Relaxed structures from a DFT study of Na on Ti's site in Pb2ZrTiO6 (R3m)

They can include metastable forms and reference structures, such as a clean host or a free molecule. Learned potentials proposed many of the starting structures, and made any amorphous part.

A periodic cell (NaO36Pb12Ti5Zr6, net moment 1 μB), relaxed in HSE06:
60
Lattice="5.7339 -6.621 -4.7477 -2.867 8.2762 -4.7477 5.7339 6.621 4.7477" pbc="T T T"
O 4.054 2.663 -7.86
Pb 2.939 4.73 -7.225
Na 2.812 1.697 -6.346
O 4.683 1.069 -5.354
O 4.119 5.895 -5.313
O 5.754 -1.665 -5.224
O 2.525 3.532 -5.225
O 6.896 5.713 -5.215
Pb 6.034 3.415 -4.981
O 1.129 5.949 -4.994
Pb 0.157 3.431 -4.824
O 3.677 0.555 -4.667
Pb 8.525 8.263 -4.675
Zr 2.938 4.922 -3.861
Zr 8.691 4.931 -3.901
Zr 5.662 -0.099 -3.768
O 0.213 1.763 -3.002
O 7.124 3.928 -2.999
O 7.256 -0.873 -2.901
O 8.289 6.545 -2.871
O 6.905 8.877 -2.897
O 4.007 9.206 -2.943
O 4.431 4.109 -2.829
O 1.31 4.29 -2.787
Pb 5.916 6.57 -2.75
O 2.774 6.757 -2.826
O 1.306 8.972 -2.777
O 5.81 1.635 -2.68
Pb 0.343 6.555 -2.664
O 4.354 -1.037 -2.57
Pb 2.528 1.578 -2.472
Pb 8.306 1.655 -2.534
Ti 5.629 3.282 -1.576
Ti 8.52 -1.667 -1.522
Ti 2.901 -1.615 -1.508
Ti -0.099 3.354 -1.472
Ti 2.916 8.206 -1.482
O 8.351 0.005 -0.583
O 2.705 0.091 -0.64
O 1.485 2.644 -0.644
O 7.213 2.657 -0.6
O 5.965 5.136 -0.647
O 4.456 7.582 -0.61
O 2.73 9.964 -0.639
O 4.136 12.486 -0.611
O 10.112 2.434 -0.501
O 4.381 2.627 -0.446
O 1.611 7.443 -0.426
Pb 5.748 -0.1 -0.122
Pb 2.594 4.829 -0.129
Pb 8.31 4.774 -0.139
Zr 8.509 1.645 0.837
Zr 2.876 1.655 0.834
Zr 5.506 6.548 0.898
O 7.308 5.946 1.674
O 2.698 3.407 1.906
O 8.429 3.42 1.919
O 4.386 10.685 1.935
O 4.195 5.72 2.007
Pb 5.852 3.183 2.274

A periodic cell (NaO36Pb12Ti5Zr6, charge +2, net moment 1 μB), relaxed in HSE06:
60
Lattice="5.7339 -6.621 -4.7477 -2.867 8.2762 -4.7477 5.7339 6.621 4.7477" pbc="T T T"
O 4.081 2.694 -7.925
Na 2.843 1.726 -6.441
O 2.385 3.664 -5.381
O 5.563 -1.61 -5.291
O 4.318 5.793 -5.193
O 7.099 5.855 -5.228
O 1.272 6.199 -5.069
O 4.166 0.942 -4.896
Pb 5.982 3.135 -4.909
Pb 0.11 3.396 -4.892
O 3.005 1.034 -4.347
Zr 8.669 4.915 -3.903
Zr 2.83 4.984 -3.944
Zr 5.844 -0.1 -3.733
O 0.687 1.68 -3.107
O 6.828 4.102 -3.014
O 6.979 8.82 -3.033
O 1.35 8.886 -2.956
O 7.343 -0.991 -2.887
O 3.925 3.601 -2.857
O 1.132 4.352 -2.907
O 4.261 -0.962 -2.827
Pb 6.022 6.497 -2.827
O 4.048 9.143 -2.822
O 5.916 1.638 -2.732
O 8.333 6.424 -2.74
O 2.793 6.687 -2.72
Pb 5.646 -3.539 -2.584
Pb 0.273 6.659 -2.608
Pb 8.562 1.541 -2.454
Pb 2.701 1.949 -2.261
Ti 2.883 -1.609 -1.594
Ti 5.795 3.285 -1.526
Ti -0.107 3.499 -1.51
Ti 2.969 8.201 -1.496
Ti 8.542 -1.709 -1.445
O 2.752 0.279 -0.913
O 1.575 2.83 -0.661
O 5.742 5.031 -0.667
O 8.419 0.019 -0.616
O 10.179 2.375 -0.556
O 7.239 2.666 -0.576
O 2.586 9.912 -0.603
O 4.384 2.48 -0.546
O 1.349 7.443 -0.521
O 4.28 12.403 -0.533
O 4.325 7.579 -0.445
Pb 5.589 -0.015 -0.098
Pb 11.365 0.06 -0.05
Pb 2.906 4.939 -0.093
Pb 8.6 4.768 -0.042
Zr 8.468 1.59 0.877
Zr 2.888 1.744 0.869
Zr 5.688 6.497 0.872
O 7.224 5.536 1.751
O 3.021 3.436 1.922
O 4.263 10.46 1.926
O 8.734 3.327 1.971
O 4.286 5.862 1.984
Pb 5.715 3.313 2.348

A periodic cell (NaO36Pb12Ti5Zr6, charge +3), relaxed in HSE06:
60
Lattice="5.7339 -6.621 -4.7477 -2.867 8.2762 -4.7477 5.7339 6.621 4.7477" pbc="T T T"
Pb 2.828 1.745 -9.237
O 3.299 0.144 -7.907
O 3.842 3.222 -7.796
Pb 2.847 5.046 -6.967
Na 2.827 1.754 -6.188
O 5.615 -1.864 -5.272
O 4.61 0.806 -5.26
O 2.426 3.812 -5.332
O 4.514 5.507 -5.249
O 7.313 6.385 -5.247
O 1.75 6.571 -5.248
Pb 2.852 -1.367 -4.928
Pb 5.759 3.122 -4.782
Pb 0.099 3.292 -4.843
Pb 2.854 8.324 -4.573
Zr 8.697 4.887 -3.893
Zr 5.647 -0.049 -3.803
Zr 2.981 5.022 -3.751
O 6.915 8.621 -3.128
O 4.057 9.359 -2.959
O 6.825 -1.57 -2.853
O 0.267 1.673 -2.884
O 1.308 4.216 -2.882
O 3.1 6.86 -2.863
O 1.294 8.826 -2.874
O 3.603 -3.311 -2.773
O 3.962 -0.577 -2.827
O 6.06 1.682 -2.844
O 4.281 3.85 -2.764
O 7.049 4.292 -2.794
Pb 2.849 1.757 -2.588
Pb 8.612 1.647 -2.537
Pb 5.861 6.649 -2.466
Pb -0.052 6.616 -2.427
Ti 8.598 -1.667 -1.454
Ti 2.717 -1.512 -1.484
Ti 0.156 3.304 -1.535
Ti 5.87 3.316 -1.483
Ti 2.854 8.224 -1.368
O 1.786 2.715 -0.71
O 7.808 -0.033 -0.65
O 4.624 12.101 -0.607
O 10.409 1.844 -0.549
O 4.665 1.865 -0.484
O 7.424 2.768 -0.543
O 7.055 6.979 -0.492
O 4.326 7.575 -0.508
O 2.618 9.954 -0.549
O 2.111 -0.037 -0.407
O 5.413 4.656 -0.358
O 1.64 7.269 -0.403
Pb 2.851 5.021 -0.1
Zr 8.605 1.767 0.839
Zr 2.853 1.765 0.869
Zr 5.682 6.585 0.92
O 7.109 5.419 1.944
O 3.83 5.994 1.884
O 4.309 10.551 1.941
O 3.216 3.389 1.952
Pb 5.686 3.283 2.2

A periodic cell (NaO36Pb12Ti5Zr6, charge +1), relaxed in HSE06:
60
Lattice="5.7339 -6.621 -4.7477 -2.867 8.2762 -4.7477 5.7339 6.621 4.7477" pbc="T T T"
Pb 2.867 1.64 -9.425
O 4.022 2.889 -7.887
O 3.723 -0.109 -7.708
Pb 2.844 4.821 -7.207
Na 2.943 1.628 -6.205
O 4.99 1.054 -5.356
O 5.393 -1.612 -5.344
O 4.344 5.763 -5.293
O 2.486 3.613 -5.202
O 7.196 5.944 -5.186
O 1.397 6.186 -5.209
Pb 0.158 3.484 -4.995
Pb 5.771 3.278 -4.822
Zr 8.66 4.85 -3.883
Zr 5.709 -0.08 -3.799
Zr 2.926 5.038 -3.842
O 6.949 8.774 -2.954
O 7.202 -1.133 -2.923
O 4.066 -0.675 -2.858
O 5.996 1.753 -2.867
O 1.028 4.785 -2.903
O 3.211 6.843 -2.911
O 4.232 3.91 -2.828
O 1.077 8.468 -2.777
O 4.009 9.311 -2.799
O 3.054 -3.285 -2.748
O 0.375 1.814 -2.723
O 7.056 4.352 -2.71
Pb 8.508 1.634 -2.504
Pb 2.879 1.698 -2.471
Pb 5.865 6.635 -2.446
Pb 0.05 6.579 -2.251
Ti 2.851 -1.623 -1.481
Ti -0.128 3.345 -1.504
Ti 5.652 3.271 -1.471
Ti 3.05 8.204 -1.484
Ti 8.623 -1.647 -1.394
O 8.354 0.022 -0.592
O 2.526 0.102 -0.649
O 4.438 2.175 -0.586
O 1.783 3.15 -0.643
O 1.879 6.728 -0.565
O 4.375 12.154 -0.633
O 10.228 2.362 -0.453
O 7.151 2.736 -0.485
O 7.099 6.894 -0.507
O 4.445 7.707 -0.493
O 5.022 4.838 -0.419
O 2.528 9.737 -0.44
Pb 5.782 -0.099 -0.099
Pb 8.497 5.002 -0.11
Pb 2.893 4.903 0.186
Zr 2.91 1.587 0.857
Zr 8.554 1.68 0.89
Zr 5.749 6.725 0.963
O 3.143 3.388 1.849
O 7.055 5.482 1.877
O 4.044 5.938 1.88
O 4.245 10.37 1.935
Pb 5.834 3.416 2.226

A periodic cell (NaO36Pb12Ti5Zr6, charge -1), relaxed in HSE06:
60
Lattice="5.7339 -6.621 -4.7477 -2.867 8.2762 -4.7477 5.7339 6.621 4.7477" pbc="T T T"
Pb 2.896 1.679 -9.464
O 1.83 3.282 -7.735
Pb 2.907 5.003 -6.955
Na 2.876 1.687 -6.255
O 6.939 5.508 -5.4
O 6.063 -1.798 -5.271
O 3.201 3.664 -5.311
O 1.315 5.646 -5.285
O 4.131 6.142 -5.338
O 4.32 0.347 -5.147
Pb 2.986 -1.56 -4.897
Pb 5.634 3.356 -4.829
Zr 8.55 4.928 -3.911
Zr 5.85 -0.004 -3.849
Zr 2.832 5.007 -3.776
O 8.147 6.664 -3.056
O -1.232 8.63 -3.093
O 7.865 -3.359 -2.887
O 4.714 -1.502 -2.871
O 7.534 -0.659 -2.874
O 1.755 -0.647 -2.9
O 1.41 3.907 -2.895
O 7.136 3.9 -2.864
O 4.432 4.184 -2.862
O 2.71 6.816 -2.859
O 1.604 9.329 -2.867
O 5.534 1.631 -2.756
O 4.45 8.961 -2.769
Pb 2.924 1.66 -2.492
Pb 8.685 1.811 -2.502
Pb -0.139 6.631 -2.401
Pb 5.816 6.659 -2.425
Ti 2.807 -1.721 -1.467
Ti 8.61 -1.52 -1.452
Ti 0.039 3.312 -1.483
Ti 5.741 3.329 -1.47
Ti 2.873 8.229 -1.451
O 3.19 0.012 -0.717
O 1.357 2.232 -0.677
O 9.913 2.696 -0.647
O 1.342 7.573 -0.558
O 3.023 9.907 -0.553
O 7.08 2.405 -0.507
O 4.236 2.656 -0.526
O 5.836 4.935 -0.548
O 6.747 7.584 -0.539
O 4.222 12.639 -0.511
O 8.823 -0.01 -0.447
O 4.037 7.274 -0.424
Pb 5.766 9.788 -0.071
Pb 5.753 0.043 -0.038
Pb 2.902 5.002 -0.044
Zr 2.85 1.618 0.799
Zr 8.594 1.804 0.875
Zr 5.777 6.58 0.921
O 8.293 3.47 1.934
O 4.328 5.405 1.904
O 5.46 8.342 1.862
O 4.375 10.9 1.925
Pb 5.695 3.198 2.262

A periodic cell (NaO36Pb12Ti5Zr6, charge +1), relaxed in DD-RSH-CAM:
60
Lattice="5.7339 -6.621 -4.7477 -2.867 8.2762 -4.7477 5.7339 6.621 4.7477" pbc="T T T"
O 4.086 2.707 -7.939
Na 2.906 1.717 -6.363
O 2.407 3.69 -5.371
O 5.713 -1.669 -5.25
O 7.062 5.794 -5.292
O 4.292 5.831 -5.212
O 1.236 6.192 -5.057
O 4.249 0.918 -4.882
Pb 5.913 3.104 -4.859
Pb 0.154 3.373 -4.849
Pb 2.902 -1.707 -4.69
Pb 8.483 8.303 -4.728
O 2.987 0.942 -4.28
Zr 8.668 4.866 -3.903
Zr 2.852 4.988 -3.926
Zr 5.781 -0.067 -3.751
O 0.619 1.663 -3.156
O 6.86 4.127 -2.998
O 1.331 8.91 -2.982
O 7.002 8.897 -2.997
O 7.351 -0.89 -2.87
O 3.97 3.643 -2.877
O 1.16 4.319 -2.927
Pb 6.06 6.492 -2.855
O 8.331 6.506 -2.901
O 4.259 -1.002 -2.823
O 4.058 9.11 -2.831
O 5.927 1.676 -2.749
O 2.737 6.709 -2.741
Pb 5.645 -3.562 -2.572
Pb 0.304 6.664 -2.568
Pb 8.52 1.522 -2.401
Pb 2.715 1.906 -2.382
Ti 8.523 -1.703 -1.478
Ti 2.865 -1.6 -1.549
Ti 5.797 3.294 -1.509
Ti -0.09 3.471 -1.505
Ti 2.97 8.222 -1.472
O 2.773 0.261 -0.931
O 1.608 2.746 -0.774
O 5.768 5.037 -0.672
O 8.47 0.006 -0.595
O 10.2 2.395 -0.554
O 4.395 2.49 -0.568
O 7.229 2.631 -0.582
O 2.629 9.895 -0.596
O 4.251 12.387 -0.554
O 1.343 7.471 -0.532
O 4.285 7.539 -0.451
Pb 2.822 4.943 -0.06
Pb 5.596 -0.025 -0.045
Zr 2.884 1.746 0.812
Zr 8.466 1.622 0.897
Zr 5.661 6.477 0.87
O 7.174 5.507 1.786
O 2.897 3.454 1.853
O 4.295 10.525 1.943
O 8.702 3.345 1.965
O 4.264 5.799 1.957
Pb 5.713 3.366 2.376

A periodic cell (NaO36Pb12Ti5Zr6, charge -1), relaxed in DD-RSH-CAM:
60
Lattice="5.7339 -6.621 -4.7477 -2.867 8.2762 -4.7477 5.7339 6.621 4.7477" pbc="T T T"
O 4.223 2.642 -7.78
Pb 3.131 4.697 -7.194
Na 2.996 1.661 -6.279
O 5.559 -1.589 -5.32
O 7.173 5.758 -5.319
O 4.35 5.862 -5.25
O 2.693 3.572 -5.223
O 1.345 5.944 -5.188
Pb 0.351 3.576 -4.977
Pb 3.087 -1.842 -4.818
Pb 6.048 3.185 -4.849
Pb -2.789 8.324 -4.689
O 2.036 0.52 -4.644
Zr 3.067 5.013 -3.878
Zr 5.925 -0.156 -3.814
O 5.55 1.66 -3.008
O 7.128 8.966 -3.048
O 4.137 -0.816 -2.948
O 7.066 3.982 -2.922
O 1.27 4.244 -2.869
O 8.437 6.555 -2.915
O 1.492 8.992 -2.942
O 7.345 -0.9 -2.834
O 2.693 6.708 -2.765
Pb 6.163 6.763 -2.751
O 4.206 8.969 -2.825
O 4.35 4.088 -2.737
Pb 0.369 6.592 -2.631
Pb 3.153 1.745 -2.488
Pb 8.928 1.745 -2.493
Ti 8.673 -1.656 -1.489
Ti 2.929 -1.57 -1.523
Ti 0.1 3.342 -1.542
Ti 5.826 3.405 -1.524
Ti 2.965 8.262 -1.507
O 6.716 7.712 -0.655
O 8.644 -0.041 -0.588
O 2.896 0.063 -0.645
O 7.133 2.43 -0.604
O 4.384 2.494 -0.582
O 1.451 2.652 -0.577
O 1.21 7.488 -0.587
O 10.042 2.512 -0.536
O 5.776 4.928 -0.518
O 2.691 9.827 -0.525
O 4.36 12.331 -0.514
O 4.06 7.368 -0.399
Pb 3.181 5.036 -0.1
Pb 5.75 0.098 -0.024
Zr 2.966 1.737 0.819
Zr 8.568 1.671 0.818
Zr 3.003 11.519 0.817
Zr 5.858 6.657 0.927
O 2.849 3.393 1.925
O 8.65 3.355 1.907
O 4.297 5.64 1.861
O 4.308 10.574 1.935
O 5.706 8.322 2.016
O 7.099 5.53 2.067
Pb 5.85 3.573 2.292

A periodic cell (NaO36Pb12Ti5Zr6, charge -2, net moment 1 μB), relaxed in DD-RSH-CAM:
60
Lattice="5.7339 -6.621 -4.7477 -2.867 8.2762 -4.7477 5.7339 6.621 4.7477" pbc="T T T"
Pb 2.704 4.923 -7.066
Na 2.909 1.669 -6.246
O 7.073 5.655 -5.392
O 4.358 0.376 -5.264
O 1.364 5.889 -5.276
O 4.275 5.908 -5.27
O 5.984 -1.764 -5.211
O 2.694 3.59 -5.225
Pb 2.941 -1.532 -4.776
Pb 0.351 3.172 -4.845
Pb 5.812 3.345 -4.723
Pb 2.828 8.227 -4.742
Pb 8.544 8.241 -4.671
Zr 8.69 4.905 -3.916
Zr 5.763 -0.02 -3.812
Zr 2.901 4.99 -3.784
O 8.262 6.615 -3.053
O 7.272 9.266 -3.054
O -1.151 8.613 -3.006
O 1.648 9.249 -2.955
O 4.261 -0.962 -2.875
O 7.354 -0.834 -2.87
O 5.647 1.737 -2.89
O 7.126 3.993 -2.913
O 4.443 4.145 -2.868
O 2.668 6.803 -2.883
O 1.42 3.986 -2.808
O 4.298 8.964 -2.816
O -1.249 4.457 -2.712
Pb 2.952 1.624 -2.421
Pb 8.693 1.64 -2.371
Pb 5.98 6.719 -2.432
Pb -0.166 6.673 -2.261
Ti 2.846 -1.653 -1.487
Ti 8.561 -1.659 -1.494
Ti 0.065 3.319 -1.46
Ti 5.757 3.362 -1.495
Ti 2.899 8.255 -1.501
O 3.027 0.056 -0.692
O 1.286 7.521 -0.672
O 8.678 0.007 -0.601
O 1.389 2.355 -0.565
O 7.112 2.443 -0.594
O 4.271 2.551 -0.636
O 9.961 2.622 -0.634
O 5.784 4.941 -0.562
O 2.826 9.92 -0.578
O 4.243 12.518 -0.572
O 4.047 7.362 -0.463
O 6.8 7.554 -0.51
Pb 2.838 4.958 0.012
Zr 2.923 1.654 0.815
Zr 8.531 1.727 0.872
Zr 5.711 6.621 0.921
O 2.771 3.357 1.855
O 8.574 3.426 1.931
O 4.238 5.616 1.895
O 7.291 5.846 1.863
O 5.559 8.406 1.89
Pb 5.597 3.309 2.332

A periodic cell (NaO36Pb12Ti5Zr6, charge -3), relaxed in DD-RSH-CAM:
60
Lattice="5.7339 -6.621 -4.7477 -2.867 8.2762 -4.7477 5.7339 6.621 4.7477" pbc="T T T"
Pb 2.865 1.663 -9.39
O 4.358 2.329 -7.781
Pb 2.865 4.949 -7.031
Na 2.937 1.702 -6.228
O 7.089 5.704 -5.37
O 4.398 0.461 -5.257
O 4.266 5.846 -5.325
O 1.394 5.934 -5.259
O 5.909 -1.79 -5.215
O 2.669 3.595 -5.22
Pb 2.92 -1.419 -4.775
Pb 0.362 3.154 -4.82
Pb 5.831 3.331 -4.703
Pb 2.853 8.279 -4.711
Zr 8.721 4.853 -3.9
Zr 5.745 -0.005 -3.838
Zr 2.912 4.997 -3.771
O 8.423 6.586 -3.021
O 7.096 9.013 -3.018
O 4.239 -0.932 -2.857
O 7.327 -0.861 -2.891
O 5.773 1.74 -2.905
O 7.119 4.021 -2.927
O 4.43 4.088 -2.862
O 2.835 6.801 -2.858
O 1.518 9.088 -2.933
O 4.208 9.083 -2.867
O 1.388 4.073 -2.835
Pb 6.117 6.854 -2.52
Pb 2.783 1.616 -2.401
Pb 8.572 1.642 -2.379
Pb -0.1 6.791 -2.37
Ti 2.889 -1.661 -1.491
Ti 8.601 -1.64 -1.503
Ti -0.01 3.332 -1.488
Ti 5.723 3.374 -1.494
Ti 2.9 8.228 -1.488
O 2.902 0.037 -0.669
O 8.568 -0.006 -0.615
O 1.474 2.434 -0.64
O 4.33 2.488 -0.633
O 7.164 2.455 -0.63
O 10.034 2.486 -0.58
O 1.39 7.479 -0.611
O 2.781 9.939 -0.621
O 4.261 12.442 -0.6
O 5.758 4.893 -0.52
O 4.128 7.436 -0.454
O 6.894 7.462 -0.514
Pb 2.768 4.956 0.008
Zr 2.896 1.687 0.814
Zr 8.538 1.768 0.857
Zr 5.686 6.6 0.888
O 2.786 3.401 1.84
O 7.278 5.797 1.839
O 8.597 3.421 1.941
O 4.215 5.652 1.912
O 5.752 8.361 1.88
O 4.403 10.749 1.997
Pb 5.682 3.329 2.371

A periodic cell (NaO36Pb12Ti5Zr6, charge -2, net moment 1 μB), relaxed in DD-RSH-CAM:
60
Lattice="5.7339 -6.621 -4.7477 -2.867 8.2762 -4.7477 5.7339 6.621 4.7477" pbc="T T T"
Pb 2.844 1.68 -9.388
O 4.465 2.123 -7.803
O 1.66 2.886 -7.774
Pb 2.854 4.946 -7.036
Na 2.902 1.667 -6.236
O 7.012 5.58 -5.397
O 2.919 3.641 -5.302
O 4.208 6.007 -5.305
O 5.986 -1.804 -5.247
O 4.365 0.387 -5.191
O 1.326 5.811 -5.227
Pb 3.011 -1.52 -4.795
Pb 0.203 3.123 -4.803
Pb 5.732 3.386 -4.748
Pb 2.864 8.267 -4.729
Zr 8.648 4.899 -3.917
Zr 5.822 0.018 -3.843
Zr 2.86 5.011 -3.785
O 8.262 6.609 -3.024
O 4.477 -1.246 -2.866
O 7.436 -0.751 -2.877
O 1.671 -0.721 -2.914
O 7.113 3.949 -2.929
O 1.406 3.957 -2.882
O 4.439 4.171 -2.887
O 2.754 6.809 -2.858
O 1.589 9.226 -2.921
O 5.62 1.705 -2.84
O 4.319 8.995 -2.824
Pb 2.852 1.622 -2.431
Pb 8.685 1.772 -2.411
Pb 5.944 6.644 -2.393
Pb -0.138 6.726 -2.361
Pb 2.811 11.501 -2.407
Ti 2.847 -1.715 -1.473
Ti 8.581 -1.589 -1.472
Ti 0.024 3.324 -1.495
Ti 5.73 3.326 -1.501
Ti 2.89 8.22 -1.473
O 3.072 0.033 -0.718
O 1.397 2.309 -0.661
O 7.12 2.443 -0.591
O 4.272 2.592 -0.597
O 9.965 2.624 -0.629
O 5.807 4.949 -0.604
O 1.356 7.53 -0.588
O 2.906 9.922 -0.603
O 4.231 12.531 -0.559
O 8.723 -0.001 -0.543
O 6.798 7.537 -0.511
O 4.077 7.346 -0.444
Pb 2.845 4.967 0.018
Zr 2.873 1.64 0.809
Zr 8.551 1.757 0.871
Zr 5.738 6.564 0.918
O 2.464 3.332 1.85
O 4.278 5.49 1.886
O 5.571 8.334 1.866
O 4.397 10.805 1.936
O 8.421 3.43 1.95

A periodic cell (NaO36Pb12Ti5Zr6, net moment 1 μB), relaxed in DD-RSH-CAM:
60
Lattice="5.7339 -6.621 -4.7477 -2.867 8.2762 -4.7477 5.7339 6.621 4.7477" pbc="T T T"
O 4.073 2.684 -7.859
Pb 2.956 4.714 -7.2
Na 2.831 1.717 -6.349
O 4.681 1.055 -5.355
O 4.132 5.894 -5.31
O 5.763 -1.667 -5.22
O 2.556 3.547 -5.207
O 6.885 5.704 -5.229
Pb 6.047 3.41 -4.957
O 1.14 5.937 -5.019
Pb 0.188 3.433 -4.786
O 3.675 0.558 -4.693
Pb 8.543 8.27 -4.659
Zr 8.705 4.933 -3.891
Zr 5.647 -0.104 -3.752
Zr 2.962 4.923 -3.848
O 7.126 3.962 -2.995
O 7.243 -0.86 -2.89
O 8.306 6.568 -2.906
O 6.935 8.906 -2.93
O 4.026 9.192 -2.932
O 4.45 4.125 -2.823
O 1.315 4.289 -2.803
O 2.777 6.771 -2.844
O 1.329 8.986 -2.806
O 5.817 1.658 -2.709
Pb 5.952 6.544 -2.747
O 4.316 -1.013 -2.584
Pb 0.372 6.558 -2.639
Pb 2.503 1.548 -2.464
Pb 8.291 1.65 -2.503
Pb 2.991 11.453 -2.462
Ti 5.628 3.282 -1.573
Ti 8.521 -1.667 -1.523
Ti 2.893 -1.623 -1.496
Ti -0.109 3.363 -1.467
Ti 2.927 8.212 -1.475
O 1.465 2.639 -0.662
O 8.352 0 -0.584
O 2.703 0.075 -0.633
O 7.202 2.64 -0.614
O 5.946 5.117 -0.637
O 4.428 7.562 -0.6
O 2.733 9.958 -0.633
O 4.146 12.45 -0.626
O 10.094 2.456 -0.517
O 4.366 2.618 -0.48
O 1.603 7.435 -0.474
Pb 5.759 -0.096 -0.087
Pb 2.568 4.829 -0.108
Pb 8.279 4.766 -0.107
Zr 8.509 1.646 0.835
Zr 2.886 1.661 0.826
Zr 5.481 6.537 0.903
O 7.272 5.936 1.684
O 5.924 8.374 1.75
O 2.676 3.418 1.89
O 8.413 3.426 1.901
O 4.399 10.697 1.928
O 4.164 5.719 2.004

A periodic cell (NaO36Pb12Ti5Zr6, charge +3), relaxed in DD-RSH-CAM:
60
Lattice="5.7339 -6.621 -4.7477 -2.867 8.2762 -4.7477 5.7339 6.621 4.7477" pbc="T T T"
Pb 2.833 1.782 -9.198
O 3.263 0.154 -7.945
O 3.846 3.226 -7.797
Pb 2.839 5.036 -6.981
Na 2.832 1.77 -6.159
O 5.657 -1.871 -5.299
O 4.562 0.703 -5.262
O 2.413 3.855 -5.334
O 7.266 6.312 -5.264
O 4.493 5.514 -5.243
O 1.739 6.623 -5.238
Pb 2.844 -1.338 -4.873
Pb 0.099 3.336 -4.851
Pb 5.814 3.146 -4.724
Pb 2.853 8.34 -4.56
Zr 8.702 4.878 -3.901
Zr 5.633 -0.073 -3.8
Zr 3.012 5.047 -3.759
O 6.905 8.621 -3.116
O 4.051 9.344 -2.99
O 6.8 -1.595 -2.86
O 0.25 1.698 -2.89
O 6.044 1.656 -2.856
O 1.333 4.182 -2.894
O 3.081 6.866 -2.855
O 1.317 8.852 -2.889
O 3.633 -3.355 -2.809
O 3.955 -0.605 -2.826
O 4.282 3.845 -2.769
O 7.05 4.233 -2.837
Pb 2.866 1.811 -2.582
Pb 8.584 1.62 -2.519
Pb -0.073 6.593 -2.397
Pb 5.87 6.671 -2.429
Ti 0.188 3.314 -1.572
Ti 5.871 3.299 -1.465
Ti 8.594 -1.682 -1.442
Ti 2.704 -1.448 -1.446
Ti 2.849 8.213 -1.38
O 7.81 -0.053 -0.674
O 1.789 2.692 -0.722
O 10.42 1.806 -0.551
O 7.413 2.722 -0.568
O 2.646 9.958 -0.562
O 4.64 12.126 -0.612
O 4.67 1.883 -0.495
O 7.048 6.984 -0.475
O 4.317 7.552 -0.521
O 2.117 -0.025 -0.381
O 5.448 4.646 -0.368
O 1.624 7.296 -0.419
Pb 2.87 5.024 -0.074
Zr 8.604 1.756 0.829
Zr 2.863 1.766 0.868
Zr 5.676 6.614 0.942
O 3.207 3.4 1.924
O 3.832 5.988 1.885
O 4.335 10.586 1.922
O 7.105 5.467 1.97
Pb 5.679 3.291 2.22

A periodic cell (NaO36Pb12Ti5Zr6, charge +1), relaxed in DD-RSH-CAM:
60
Lattice="5.7339 -6.621 -4.7477 -2.867 8.2762 -4.7477 5.7339 6.621 4.7477" pbc="T T T"
Pb 2.861 1.651 -9.398
O 4.04 2.886 -7.893
O 3.723 -0.107 -7.707
Pb 2.862 4.804 -7.192
Na 2.952 1.636 -6.177
O 5.413 -1.608 -5.35
O 5.018 1.026 -5.356
O 4.337 5.779 -5.303
O 2.496 3.642 -5.196
O 7.192 5.922 -5.222
O 1.389 6.182 -5.243
Pb 0.177 3.526 -4.968
Pb 5.809 3.258 -4.791
Pb 2.941 8.153 -4.831
Zr 8.674 4.845 -3.88
Zr 5.706 -0.093 -3.797
Zr 2.956 5.047 -3.845
O 7.211 -1.115 -2.928
O 4.056 -0.682 -2.879
O 5.983 1.744 -2.874
O 1.041 4.82 -2.922
O 3.206 6.842 -2.913
O 6.957 8.811 -2.949
O 3.009 -3.266 -2.768
O 4.248 3.919 -2.838
O 1.064 8.445 -2.789
O 4.019 9.282 -2.793
O 0.343 1.813 -2.711
O 7.064 4.322 -2.744
Pb 8.476 1.654 -2.461
Pb 2.851 1.705 -2.441
Pb 5.891 6.658 -2.403
Pb 0.043 6.565 -2.245
Ti 2.856 -1.611 -1.5
Ti -0.142 3.345 -1.498
Ti 5.623 3.263 -1.471
Ti 3.061 8.185 -1.477
Ti 8.628 -1.645 -1.409
O 2.537 0.103 -0.657
O 1.769 3.166 -0.664
O 8.368 0.013 -0.596
O 4.41 2.18 -0.605
O 1.908 6.711 -0.574
O 4.378 12.172 -0.638
O 10.208 2.382 -0.459
O 7.133 2.708 -0.515
O 7.082 6.898 -0.469
O 4.462 7.679 -0.514
O 5.005 4.812 -0.433
O 2.557 9.714 -0.442
Pb 8.477 5.011 -0.082
Pb 2.885 4.895 0.184
Zr 2.924 1.572 0.859
Zr 8.534 1.681 0.899
Zr 5.725 6.738 0.981
O 3.113 3.394 1.813
O 7.041 5.495 1.881
O 4.04 5.907 1.869
O 4.266 10.393 1.938
Pb 5.844 3.437 2.259

A periodic cell (NaO36Pb12Ti5Zr6, charge -1), relaxed in DD-RSH-CAM:
60
Lattice="5.7339 -6.621 -4.7477 -2.867 8.2762 -4.7477 5.7339 6.621 4.7477" pbc="T T T"
Pb 2.896 1.667 -9.426
O 1.83 3.293 -7.735
Pb 2.908 5.01 -6.953
Na 2.884 1.696 -6.228
O 6.943 5.536 -5.405
O 4.142 6.132 -5.359
O 6.04 -1.811 -5.295
O 3.177 3.695 -5.314
O 1.325 5.673 -5.294
O 4.356 0.354 -5.134
Pb 3.016 -1.534 -4.854
Pb 5.615 3.388 -4.79
Zr 8.544 4.92 -3.916
Zr 5.872 0.005 -3.838
Zr 2.819 5.009 -3.779
O -1.238 8.64 -3.094
O 8.189 6.65 -3.045
O 7.844 -3.383 -2.909
O 4.739 -1.503 -2.885
O 1.739 -0.675 -2.898
O 7.53 -0.691 -2.879
O 1.392 3.921 -2.911
O 7.105 3.939 -2.868
O 4.418 4.181 -2.87
O 2.735 6.823 -2.873
O 1.589 9.305 -2.885
O 5.575 1.65 -2.776
O 4.409 9 -2.808
Pb 2.917 1.642 -2.457
Pb 8.704 1.852 -2.464
Pb 2.813 11.445 -2.455
Pb -0.153 6.65 -2.367
Pb 5.847 6.641 -2.384
Ti 2.796 -1.734 -1.46
Ti 0.051 3.309 -1.499
Ti 5.738 3.324 -1.474
Ti 2.864 8.219 -1.464
Ti 8.607 -1.498 -1.447
O 3.149 0.003 -0.725
O 1.371 2.243 -0.697
O 9.933 2.681 -0.658
O 4.246 2.621 -0.552
O 5.798 4.937 -0.563
O 1.362 7.526 -0.578
O 2.977 9.909 -0.582
O 8.801 0.009 -0.464
O 7.101 2.442 -0.525
O 6.763 7.539 -0.515
O 4.219 12.613 -0.516
O 4.052 7.303 -0.449
Pb 5.772 0.04 -0.001
Pb 2.906 5.024 -0.017
Pb 5.765 9.757 -0.042
Zr 2.842 1.614 0.791
Zr 8.598 1.826 0.877
Zr 5.777 6.559 0.931
O 8.318 3.482 1.94
O 4.306 5.429 1.901
O 5.485 8.33 1.85
O 4.359 10.838 1.895
